Monoclinic Ba2MoW5Se6 from first principles

This crystal was built from BaMo3Se3 (P63/m) by replacing 83.3% of the Mo by W in an ordered pattern.

How was it computed?
We optimised the atoms and lattice with plane-wave r2SCAN in VASP, keeping the symmetry. For comparison we relaxed it with PBEsol (GPAW) and the machine-learned potential PET-MAD-S 1.6.

Computing times, on virtual CPUs of a shared Intel Xeon server
Method | k-points | One run
r2SCAN (VASP) | 4×4×7 | not given
PBEsol (GPAW) | 4×4×7 | 3.2 min on 6 CPUs
PET-MAD-S 1.6 | n/a | under 1 s on 1 CPU
One run is the wall time to compute the 14-atom cell from scratch, at fixed geometry with those k-points, plus any analysis of its bands, orbitals and charges, which differs between methods.

The density of states is a broadened average over interpolated bands, and can be 20% or more from the value at the Fermi level itself.

Where are the atoms?
data_Ba2MoW5Se6
_symmetry_space_group_name_H-M 'Pm'
_symmetry_Int_Tables_number 6
_cell_length_a 9.069
_cell_length_b 4.486
_cell_length_c 9.072
_cell_angle_alpha 90
_cell_angle_beta 119.89
_cell_angle_gamma 90
loop_
_atom_site_label
_atom_site_fract_x
_atom_site_fract_y
_atom_site_fract_z
Se1 0.9267 0 0.3024
Se2 0.0731 0.5 0.6973
Se3 0.3018 0.5 0.3749
Se4 0.6977 0 0.6266
Se5 0.3749 0 0.0738
Se6 0.6248 0.5 0.9276
W1 0.1475 0 0.1838
W2 0.8535 0.5 0.8164
W3 0.1832 0.5 0.035
W4 0.8161 0 0.9637
Mo1 0.0373 0 0.8499
W5 0.9637 0.5 0.1472
Ba1 0.3341 0 0.6668
Ba2 0.6656 0.5 0.3345

What is known of its stability?
At 0 K, PET-MAD-S 1.6 finds no imaginary vibration in a supercell of 56 atoms.

What does the calculation predict?
Property | r2SCAN | PBEsol | PET-MAD-S 1.6
Formation energy (eV/atom) | −0.763 | −0.669 | −0.792
Volume per atom (Å³) | 22.86 | 21.89 | 22.80
Bulk modulus (GPa) | n/a | n/a | 54
Density of states within 0.4 eV of E_F (states/eV per atom) | 0.36 | 0.38 | n/a

It has no band gap in r2SCAN, and the states at the Fermi level are mainly W d.